Relaxed structures: Ir2NiCu2Al5

Biaxial strain was applied to Ir2NiCu2Al5 in the (010) plane. Positive strain is tensile. Indices refer to the conventional cell of the ordered crystal (Cm). The atoms and the rest of the lattice relaxed, so that the only stress is the imposed one.

Ir2NiCu2Al5 (Cm), -3% biaxial strain in the (010) plane, relaxed in r2SCAN:
{"group": "Cm", "cell": {"a": 11.605, "b": 4.211, "c": 6.673, "beta": 123.32}, "sites": [["Al", "2a", 0.0071, 0.5, 0.5176], ["Al", "2a", 0.1319, 0.5, 0.2576], ["Al", "2a", 0.1643, 0, 0.8479], ["Al", "2a", 0.328, 0.5, 0.1334], ["Al", "2a", 0.3698, 0, 0.749], ["Cu", "2a", 0.0996, 0, 0.4401], ["Cu", "2a", 0.4915, 0.5, 0.0063], ["Ir", "2a", 0.2521, 0, 0.265], ["Ir", "2a", 0.4115, 0.5, 0.5691], ["Ni", "2a", 0.2442, 0.5, 0.714]]}

Ir2NiCu2Al5 (Cm), -3% biaxial strain in the (010) plane, relaxed in PBEsol:
{"group": "Cm", "cell": {"a": 11.563, "b": 4.208, "c": 6.642, "beta": 123.19}, "sites": [["Al", "2a", 0.0075, 0.5, 0.5173], ["Al", "2a", 0.1293, 0.5, 0.2524], ["Al", "2a", 0.1631, 0, 0.8484], ["Al", "2a", 0.3287, 0.5, 0.1326], ["Al", "2a", 0.3715, 0, 0.7538], ["Cu", "2a", 0.1004, 0, 0.4415], ["Cu", "2a", 0.4921, 0.5, 0.0062], ["Ir", "2a", 0.2529, 0, 0.2674], ["Ir", "2a", 0.4103, 0.5, 0.5674], ["Ni", "2a", 0.2441, 0.5, 0.7129]]}

Ir2NiCu2Al5 (Cm), -1.5% biaxial strain in the (010) plane, relaxed in r2SCAN:
{"group": "Cm", "cell": {"a": 11.784, "b": 4.174, "c": 6.776, "beta": 123.32}, "sites": [["Al", "2a", 0.0066, 0.5, 0.5164], ["Al", "2a", 0.135, 0.5, 0.2632], ["Al", "2a", 0.1629, 0, 0.8474], ["Al", "2a", 0.3291, 0.5, 0.1351], ["Al", "2a", 0.367, 0, 0.7429], ["Cu", "2a", 0.0995, 0, 0.4398], ["Cu", "2a", 0.4918, 0.5, 0.0062], ["Ir", "2a", 0.2517, 0, 0.2629], ["Ir", "2a", 0.412, 0.5, 0.5705], ["Ni", "2a", 0.2444, 0.5, 0.7157]]}

Ir2NiCu2Al5 (Cm), -1.5% biaxial strain in the (010) plane, relaxed in PBEsol:
{"group": "Cm", "cell": {"a": 11.742, "b": 4.168, "c": 6.744, "beta": 123.19}, "sites": [["Al", "2a", 0.0069, 0.5, 0.5157], ["Al", "2a", 0.1315, 0.5, 0.2564], ["Al", "2a", 0.1615, 0, 0.848], ["Al", "2a", 0.33, 0.5, 0.1342], ["Al", "2a", 0.3694, 0, 0.7493], ["Cu", "2a", 0.1009, 0, 0.4417], ["Cu", "2a", 0.4923, 0.5, 0.0063], ["Ir", "2a", 0.2526, 0, 0.2655], ["Ir", "2a", 0.4106, 0.5, 0.5687], ["Ni", "2a", 0.2442, 0.5, 0.7143]]}

Ir2NiCu2Al5 (Cm), +1.5% biaxial strain in the (010) plane, relaxed in r2SCAN:
{"group": "Cm", "cell": {"a": 12.143, "b": 4.119, "c": 6.983, "beta": 123.32}, "sites": [["Al", "2a", 0.0056, 0.5, 0.5155], ["Al", "2a", 0.1487, 0.5, 0.2899], ["Al", "2a", 0.1612, 0, 0.8462], ["Al", "2a", 0.3304, 0.5, 0.1376], ["Al", "2a", 0.355, 0, 0.7165], ["Cu", "2a", 0.0963, 0, 0.4361], ["Cu", "2a", 0.493, 0.5, 0.0049], ["Ir", "2a", 0.2504, 0, 0.257], ["Ir", "2a", 0.4136, 0.5, 0.574], ["Ni", "2a", 0.2457, 0.5, 0.7222]]}

Ir2NiCu2Al5 (Cm), +1.5% biaxial strain in the (010) plane, relaxed in PBEsol:
{"group": "Cm", "cell": {"a": 12.099, "b": 4.088, "c": 6.95, "beta": 123.19}, "sites": [["Al", "2a", 0.0059, 0.5, 0.5129], ["Al", "2a", 0.1365, 0.5, 0.2655], ["Al", "2a", 0.1578, 0, 0.8473], ["Al", "2a", 0.3322, 0.5, 0.1362], ["Al", "2a", 0.3651, 0, 0.74], ["Cu", "2a", 0.102, 0, 0.4424], ["Cu", "2a", 0.4931, 0.5, 0.0064], ["Ir", "2a", 0.2525, 0, 0.2614], ["Ir", "2a", 0.4108, 0.5, 0.5708], ["Ni", "2a", 0.2442, 0.5, 0.717]]}

Ir2NiCu2Al5 (Cm), +3% biaxial strain in the (010) plane, relaxed in r2SCAN:
{"group": "Cm", "cell": {"a": 12.323, "b": 4.086, "c": 7.086, "beta": 123.32}, "sites": [["Al", "2a", 0.1487, 0.5, 0.2919], ["Al", "2a", 0.1691, 0, 0.8618], ["Al", "2a", 0.3405, 0.5, 0.154], ["Al", "2a", 0.3468, 0, 0.7014], ["Al", "2a", 0.4948, 0, 0.4851], ["Cu", "2a", 0.0063, 0, 0.9956], ["Cu", "2a", 0.4042, 0.5, 0.5643], ["Ir", "2a", 0.0859, 0, 0.425], ["Ir", "2a", 0.2498, 0.5, 0.7452], ["Ni", "2a", 0.2539, 0, 0.2756]]}

Ir2NiCu2Al5 (Cm), +3% biaxial strain in the (010) plane, relaxed in PBEsol:
{"group": "Cm", "cell": {"a": 12.278, "b": 4.047, "c": 7.052, "beta": 123.19}, "sites": [["Al", "2a", 0.1373, 0.5, 0.2652], ["Al", "2a", 0.167, 0, 0.8635], ["Al", "2a", 0.3443, 0.5, 0.1528], ["Al", "2a", 0.3604, 0, 0.7289], ["Al", "2a", 0.4946, 0, 0.4883], ["Cu", "2a", 0.0064, 0, 0.9935], ["Cu", "2a", 0.3975, 0.5, 0.557], ["Ir", "2a", 0.0891, 0, 0.4283], ["Ir", "2a", 0.2474, 0.5, 0.7408], ["Ni", "2a", 0.2561, 0, 0.2817]]}

Ir2NiCu2Al5 (Cm), +3% biaxial strain in the (010) plane, other dimensions held, relaxed in r2SCAN:
{"group": "Cm", "cell": {"a": 12.323, "b": 4.141, "c": 7.086, "beta": 123.32}, "sites": [["Al", "2a", 0.0052, 0.5, 0.5165], ["Al", "2a", 0.1554, 0.5, 0.3019], ["Al", "2a", 0.1605, 0, 0.8461], ["Al", "2a", 0.3296, 0.5, 0.1386], ["Al", "2a", 0.3502, 0, 0.704], ["Cu", "2a", 0.0949, 0, 0.4346], ["Cu", "2a", 0.4935, 0.5, 0.0036], ["Ir", "2a", 0.2495, 0, 0.2551], ["Ir", "2a", 0.4145, 0.5, 0.5744], ["Ni", "2a", 0.2467, 0.5, 0.725]]}

Ir2NiCu2Al5 (Cm), +3% biaxial strain in the (010) plane, other dimensions held, relaxed in PBEsol:
{"group": "Cm", "cell": {"a": 12.278, "b": 4.128, "c": 7.052, "beta": 123.19}, "sites": [["Al", "2a", 0.0052, 0.5, 0.5138], ["Al", "2a", 0.1473, 0.5, 0.2858], ["Al", "2a", 0.1579, 0, 0.8471], ["Al", "2a", 0.3315, 0.5, 0.1376], ["Al", "2a", 0.3568, 0, 0.72], ["Cu", "2a", 0.0986, 0, 0.4391], ["Cu", "2a", 0.4937, 0.5, 0.0047], ["Ir", "2a", 0.2515, 0, 0.2588], ["Ir", "2a", 0.4122, 0.5, 0.572], ["Ni", "2a", 0.2453, 0.5, 0.721]]}
